Computed properties of Cd2Zn3SSe4 (C2)

The starting structure is that of ZnSe (F-43m), with 1/5 of the Se replaced by S and 2/5 of the Zn replaced by Cd in one ordered arrangement.

The geometry is from HSE06 (420 eV cutoff) under symmetry constraints. Values from r2SCAN and the machine-learned potential PET-OMAD-S follow a separate relaxation.

Computing times, on virtual CPUs of a shared Intel Xeon server
Method | k-points | One run
HSE06 | 5×5×4 | 2.8 min on 4 CPUs
r2SCAN | 5×5×4 | 4.4 min on 1 CPU
r2SCAN+D4 | 5×5×4 | 2 min on 1 CPU
HISS | 3×3×2 | 2.9 min on 1 CPU
PET-OMAD-S | n/a | under 1 s on 1 CPU
One run is the wall time to compute the 10-atom cell from scratch, at fixed geometry with those k-points, plus any analysis of its bands, orbitals and charges, which differs between methods. Semilocal runs correct the energies, forces and stresses of HISS for a coarse k-mesh, and a single run's time leaves them out.

The formation energy's elemental references include the S8 molecule.

The crystal is monoclinic (C2). Its primitive cell in extended XYZ format, in Å:
10
Lattice="0.0263 -2.9165 -6.4952 0.0263 2.9165 -6.4952 6.4751 0 6.4689" pbc="T T T"
S 3.264 1.272 -3.261
Zn 0.026 -2.906 -6.495
Zn 1.335 0.05 -3.865
Zn 5.192 0.05 -2.656
Se 0.587 1.55 -8.478
Se 1.875 -1.454 -5.758
Se 4.652 -1.454 -0.763
Se 5.941 1.55 1.956
Cd 2.607 -0.058 -7.875
Cd 3.92 -0.058 1.354

Cd has 1 S at 2.55 and 3 Se at 2.64 to 2.65 Å.

Property | HSE06 | r2SCAN | PET-OMAD-S
Band gap (eV) | 2.04 | 1.56 | n/a
Formation energy (eV/atom) | −0.834 | −0.826 | −0.646
Volume per atom (Å³) | 24.63 | 24.30 | 23.82
Bulk modulus (GPa) | n/a | n/a | 60
Harmonic-mean electron mass (m_e) | n/a | 0.123 | n/a
Harmonic-mean hole mass (m_e) | n/a | 0.29 | n/a

In HSE06 the gap is direct. PBEsol in a DFT program disagrees on the band gap, giving 0.98 eV.

At 0 K, PBEsol in a DFT program finds no imaginary vibration at the zone centre.